Relaxed structures: Sc3Ga2Al3N8

In Sc3Ga2Al3N8, one Ga atom in 6 (site 2 of 2) was replaced by Fe, Zn or In. All runs used one cell of 48 atoms, in which the atoms and the lattice relaxed.

Sc3Ga2Al3N8 (P3m1), relaxed in r2SCAN:
{"group": "P3m1", "cell": {"a": 3.266, "c": 20.964}, "sites": [["Al", "1b", "1/3", "2/3", 0.3666], ["Al", "1c", "2/3", "1/3", 0.2517], ["Al", "1c", "2/3", "1/3", 0.9993], ["Ga", "1b", "1/3", "2/3", 0.8806], ["Ga", "1c", "2/3", "1/3", 0.7588], ["N", "1b", "1/3", "2/3", 0.2256], ["N", "1b", "1/3", "2/3", 0.4561], ["N", "1b", "1/3", "2/3", 0.7301], ["N", "1b", "1/3", "2/3", 0.9747], ["N", "1c", "2/3", "1/3", 0.0889], ["N", "1c", "2/3", "1/3", 0.3419], ["N", "1c", "2/3", "1/3", 0.5917], ["N", "1c", "2/3", "1/3", 0.8527], ["Sc", "1b", "1/3", "2/3", 0.1232], ["Sc", "1b", "1/3", "2/3", 0.6278], ["Sc", "1c", "2/3", "1/3", 0.4903]]}

Sc3Ga2Al3N8 (P3m1), relaxed in PBEsol:
{"group": "P3m1", "cell": {"a": 3.264, "c": 20.874}, "sites": [["Al", "1b", "1/3", "2/3", 0.3668], ["Al", "1c", "2/3", "1/3", 0.2514], ["Al", "1c", "2/3", "1/3", 0.9994], ["Ga", "1b", "1/3", "2/3", 0.8803], ["Ga", "1c", "2/3", "1/3", 0.758], ["N", "1b", "1/3", "2/3", 0.2255], ["N", "1b", "1/3", "2/3", 0.4569], ["N", "1b", "1/3", "2/3", 0.7294], ["N", "1b", "1/3", "2/3", 0.9749], ["N", "1c", "2/3", "1/3", 0.0896], ["N", "1c", "2/3", "1/3", 0.3423], ["N", "1c", "2/3", "1/3", 0.5917], ["N", "1c", "2/3", "1/3", 0.8525], ["Sc", "1b", "1/3", "2/3", 0.1234], ["Sc", "1b", "1/3", "2/3", 0.6273], ["Sc", "1c", "2/3", "1/3", 0.4905]]}

Sc3Ga2Al3N8 (P3m1), relaxed in r2SCAN+rVV10:
{"group": "P3m1", "cell": {"a": 3.261, "c": 20.923}, "sites": [["Al", "1b", "1/3", "2/3", 0.6334], ["Al", "1c", "2/3", "1/3", 0.0008], ["Al", "1c", "2/3", "1/3", 0.7484], ["Ga", "1b", "1/3", "2/3", 0.1195], ["Ga", "1c", "2/3", "1/3", 0.2413], ["N", "1b", "1/3", "2/3", 0.0254], ["N", "1b", "1/3", "2/3", 0.2698], ["N", "1b", "1/3", "2/3", 0.5438], ["N", "1b", "1/3", "2/3", 0.7744], ["N", "1c", "2/3", "1/3", 0.1473], ["N", "1c", "2/3", "1/3", 0.4083], ["N", "1c", "2/3", "1/3", 0.6581], ["N", "1c", "2/3", "1/3", 0.9112], ["Sc", "1b", "1/3", "2/3", 0.3721], ["Sc", "1b", "1/3", "2/3", 0.8768], ["Sc", "1c", "2/3", "1/3", 0.5096]]}

Fe substituting for Ga (site 2 of 2) in Sc3Ga2Al3N8 (P3m1), 1 in 6, spin-polarized, relaxed in r2SCAN:
{"group": "P31m", "cell": {"a": 5.667, "c": 20.923}, "sites": [["Al", "1a", 0, 0, 0.6335], ["Al", "2b", "1/3", "2/3", 0.6335], ["Al", "3c", 0, 0.3332, 0.7485], ["Al", "3c", 0, 0.3339, 0.0008], ["Fe", "1a", 0, 0, 0.1201], ["Ga", "2b", "1/3", "2/3", 0.1192], ["Ga", "3c", 0, 0.334, 0.2411], ["N", "1a", 0, 0, 0.0249], ["N", "1a", 0, 0, 0.2694], ["N", "1a", 0, 0, 0.5439], ["N", "1a", 0, 0, 0.7745], ["N", "2b", "1/3", "2/3", 0.0251], ["N", "2b", "1/3", "2/3", 0.2699], ["N", "2b", "1/3", "2/3", 0.5438], ["N", "2b", "1/3", "2/3", 0.7743], ["N", "3c", 0, 0.3331, 0.4083], ["N", "3c", 0, 0.3333, 0.6581], ["N", "3c", 0, 0.3338, 0.9111], ["N", "3c", 0, 0.3376, 0.147], ["Sc", "1a", 0, 0, 0.3721], ["Sc", "1a", 0, 0, 0.8773], ["Sc", "2b", "1/3", "2/3", 0.3724], ["Sc", "2b", "1/3", "2/3", 0.8769], ["Sc", "3c", 0, 0.3333, 0.5099]]}

Fe substituting for Ga (site 2 of 2) in Sc3Ga2Al3N8 (P3m1), 1 in 6, spin-polarized, relaxed in PBEsol:
{"group": "P31m", "cell": {"a": 5.662, "c": 20.82}, "sites": [["Al", "1a", 0, 0, 0.6333], ["Al", "2b", "1/3", "2/3", 0.6334], ["Al", "3c", 0, 0.3331, 0.7488], ["Al", "3c", 0, 0.3339, 0.001], ["Fe", "1a", 0, 0, 0.12], ["Ga", "2b", "1/3", "2/3", 0.1195], ["Ga", "3c", 0, 0.3332, 0.2416], ["N", "1a", 0, 0, 0.0248], ["N", "1a", 0, 0, 0.2704], ["N", "1a", 0, 0, 0.5429], ["N", "1a", 0, 0, 0.7748], ["N", "2b", "1/3", "2/3", 0.025], ["N", "2b", "1/3", "2/3", 0.2702], ["N", "2b", "1/3", "2/3", 0.543], ["N", "2b", "1/3", "2/3", 0.7745], ["N", "3c", 0, 0.3332, 0.6577], ["N", "3c", 0, 0.3335, 0.4082], ["N", "3c", 0, 0.3339, 0.9105], ["N", "3c", 0, 0.3357, 0.1469], ["Sc", "1a", 0, 0, 0.3728], ["Sc", "1a", 0, 0, 0.8774], ["Sc", "2b", "1/3", "2/3", 0.3727], ["Sc", "2b", "1/3", "2/3", 0.8769], ["Sc", "3c", 0, 0.3334, 0.5096]]}

Fe substituting for Ga (site 2 of 2) in Sc3Ga2Al3N8 (P3m1), 1 in 6, spin-polarized, relaxed in r2SCAN+rVV10:
{"group": "P31m", "cell": {"a": 5.658, "c": 20.878}, "sites": [["Al", "1a", 0, 0, 0.6335], ["Al", "2b", "1/3", "2/3", 0.6335], ["Al", "3c", 0, 0.3332, 0.7485], ["Al", "3c", 0, 0.3339, 0.001], ["Fe", "1a", 0, 0, 0.1203], ["Ga", "2b", "1/3", "2/3", 0.1193], ["Ga", "3c", 0, 0.334, 0.2411], ["N", "1a", 0, 0, 0.025], ["N", "1a", 0, 0, 0.2693], ["N", "1a", 0, 0, 0.5438], ["N", "1a", 0, 0, 0.7745], ["N", "2b", "1/3", "2/3", 0.0251], ["N", "2b", "1/3", "2/3", 0.2698], ["N", "2b", "1/3", "2/3", 0.5437], ["N", "2b", "1/3", "2/3", 0.7743], ["N", "3c", 0, 0.3331, 0.4082], ["N", "3c", 0, 0.3333, 0.658], ["N", "3c", 0, 0.3338, 0.9112], ["N", "3c", 0, 0.3376, 0.147], ["Sc", "1a", 0, 0, 0.372], ["Sc", "1a", 0, 0, 0.8773], ["Sc", "2b", "1/3", "2/3", 0.3723], ["Sc", "2b", "1/3", "2/3", 0.8769], ["Sc", "3c", 0, 0.3333, 0.5098]]}

Zn substituting for Ga (site 2 of 2) in Sc3Ga2Al3N8 (P3m1), 1 in 6, spin-polarized, relaxed in r2SCAN:
{"group": "P31m", "cell": {"a": 5.668, "c": 20.935}, "sites": [["Al", "1a", 0, 0, 0.3664], ["Al", "2b", "1/3", "2/3", 0.3662], ["Al", "3c", 0, 0.6666, 0.9994], ["Al", "3c", 0, 0.6672, 0.2515], ["Ga", "2b", "1/3", "2/3", 0.8812], ["Ga", "3c", 0, 0.6664, 0.7592], ["N", "1a", 0, 0, 0.2252], ["N", "1a", 0, 0, 0.456], ["N", "1a", 0, 0, 0.7303], ["N", "1a", 0, 0, 0.9787], ["N", "2b", "1/3", "2/3", 0.226], ["N", "2b", "1/3", "2/3", 0.4559], ["N", "2b", "1/3", "2/3", 0.7297], ["N", "2b", "1/3", "2/3", 0.9751], ["N", "3c", 0, 0.6557, 0.8523], ["N", "3c", 0, 0.6647, 0.0893], ["N", "3c", 0, 0.6669, 0.5914], ["N", "3c", 0, 0.667, 0.3419], ["Sc", "1a", 0, 0, 0.122], ["Sc", "1a", 0, 0, 0.6274], ["Sc", "2b", "1/3", "2/3", 0.1236], ["Sc", "2b", "1/3", "2/3", 0.6272], ["Sc", "3c", 0, 0.6666, 0.4898], ["Zn", "1a", 0, 0, 0.8801]]}

Zn substituting for Ga (site 2 of 2) in Sc3Ga2Al3N8 (P3m1), 1 in 6, spin-polarized, relaxed in r2SCAN+rVV10:
{"group": "P31m", "cell": {"a": 5.659, "c": 20.892}, "sites": [["Al", "1a", 0, 0, 0.6336], ["Al", "2b", "1/3", "2/3", 0.6338], ["Al", "3c", 0, 0.3328, 0.7486], ["Al", "3c", 0, 0.3334, 0.0008], ["Ga", "2b", "1/3", "2/3", 0.1189], ["Ga", "3c", 0, 0.3336, 0.2408], ["N", "1a", 0, 0, 0.0214], ["N", "1a", 0, 0, 0.2697], ["N", "1a", 0, 0, 0.5439], ["N", "1a", 0, 0, 0.7748], ["N", "2b", "1/3", "2/3", 0.025], ["N", "2b", "1/3", "2/3", 0.2702], ["N", "2b", "1/3", "2/3", 0.544], ["N", "2b", "1/3", "2/3", 0.774], ["N", "3c", 0, 0.333, 0.6581], ["N", "3c", 0, 0.3331, 0.4085], ["N", "3c", 0, 0.3352, 0.9108], ["N", "3c", 0, 0.3441, 0.1477], ["Sc", "1a", 0, 0, 0.3725], ["Sc", "1a", 0, 0, 0.878], ["Sc", "2b", "1/3", "2/3", 0.3727], ["Sc", "2b", "1/3", "2/3", 0.8765], ["Sc", "3c", 0, 0.3334, 0.5101], ["Zn", "1a", 0, 0, 0.1201]]}

In substituting for Ga (site 2 of 2) in Sc3Ga2Al3N8 (P3m1), 1 in 6, relaxed in r2SCAN:
{"group": "P31m", "cell": {"a": 5.691, "c": 20.989}, "sites": [["Al", "1a", 0, 0, 0.3668], ["Al", "2b", "1/3", "2/3", 0.3668], ["Al", "3c", 0, 0.6645, 0.0019], ["Al", "3c", 0, 0.6674, 0.2525], ["Ga", "2b", "1/3", "2/3", 0.8807], ["Ga", "3c", 0, 0.6599, 0.7563], ["In", "1a", 0, 0, 0.8777], ["N", "1a", 0, 0, 0.2259], ["N", "1a", 0, 0, 0.4558], ["N", "1a", 0, 0, 0.7316], ["N", "1a", 0, 0, 0.9815], ["N", "2b", "1/3", "2/3", 0.2274], ["N", "2b", "1/3", "2/3", 0.4562], ["N", "2b", "1/3", "2/3", 0.7265], ["N", "2b", "1/3", "2/3", 0.9756], ["N", "3c", 0, 0.6393, 0.8497], ["N", "3c", 0, 0.6631, 0.0913], ["N", "3c", 0, 0.6671, 0.3426], ["N", "3c", 0, 0.6694, 0.5906], ["Sc", "1a", 0, 0, 0.1228], ["Sc", "1a", 0, 0, 0.6277], ["Sc", "2b", "1/3", "2/3", 0.1256], ["Sc", "2b", "1/3", "2/3", 0.625], ["Sc", "3c", 0, 0.6675, 0.4894]]}

In substituting for Ga (site 2 of 2) in Sc3Ga2Al3N8 (P3m1), 1 in 6, relaxed in PBEsol:
{"group": "P31m", "cell": {"a": 5.687, "c": 20.895}, "sites": [["Al", "1a", 0, 0, 0.633], ["Al", "2b", "1/3", "2/3", 0.6331], ["Al", "3c", 0, 0.3325, 0.7477], ["Al", "3c", 0, 0.3357, 0.998], ["Ga", "2b", "1/3", "2/3", 0.1195], ["Ga", "3c", 0, 0.3397, 0.2445], ["In", "1a", 0, 0, 0.1223], ["N", "1a", 0, 0, 0.0181], ["N", "1a", 0, 0, 0.2693], ["N", "1a", 0, 0, 0.5433], ["N", "1a", 0, 0, 0.7742], ["N", "2b", "1/3", "2/3", 0.0242], ["N", "2b", "1/3", "2/3", 0.2742], ["N", "2b", "1/3", "2/3", 0.5429], ["N", "2b", "1/3", "2/3", 0.7726], ["N", "3c", 0, 0.3307, 0.4095], ["N", "3c", 0, 0.3329, 0.657], ["N", "3c", 0, 0.3368, 0.908], ["N", "3c", 0, 0.36, 0.1505], ["Sc", "1a", 0, 0, 0.3729], ["Sc", "1a", 0, 0, 0.877], ["Sc", "2b", "1/3", "2/3", 0.3756], ["Sc", "2b", "1/3", "2/3", 0.8742], ["Sc", "3c", 0, 0.3325, 0.5105]]}

In substituting for Ga (site 2 of 2) in Sc3Ga2Al3N8 (P3m1), 1 in 6, relaxed in r2SCAN+rVV10:
{"group": "P31m", "cell": {"a": 5.682, "c": 20.944}, "sites": [["Al", "1a", 0, 0, 0.3668], ["Al", "2b", "1/3", "2/3", 0.3668], ["Al", "3c", 0, 0.6644, 0.0018], ["Al", "3c", 0, 0.6674, 0.2524], ["Ga", "2b", "1/3", "2/3", 0.8807], ["Ga", "3c", 0, 0.6598, 0.7562], ["In", "1a", 0, 0, 0.8775], ["N", "1a", 0, 0, 0.2259], ["N", "1a", 0, 0, 0.4559], ["N", "1a", 0, 0, 0.7317], ["N", "1a", 0, 0, 0.9814], ["N", "2b", "1/3", "2/3", 0.2274], ["N", "2b", "1/3", "2/3", 0.4563], ["N", "2b", "1/3", "2/3", 0.7265], ["N", "2b", "1/3", "2/3", 0.9756], ["N", "3c", 0, 0.6392, 0.8497], ["N", "3c", 0, 0.6631, 0.0912], ["N", "3c", 0, 0.6671, 0.3426], ["N", "3c", 0, 0.6696, 0.5907], ["Sc", "1a", 0, 0, 0.1228], ["Sc", "1a", 0, 0, 0.6279], ["Sc", "2b", "1/3", "2/3", 0.1256], ["Sc", "2b", "1/3", "2/3", 0.625], ["Sc", "3c", 0, 0.6675, 0.4895]]}
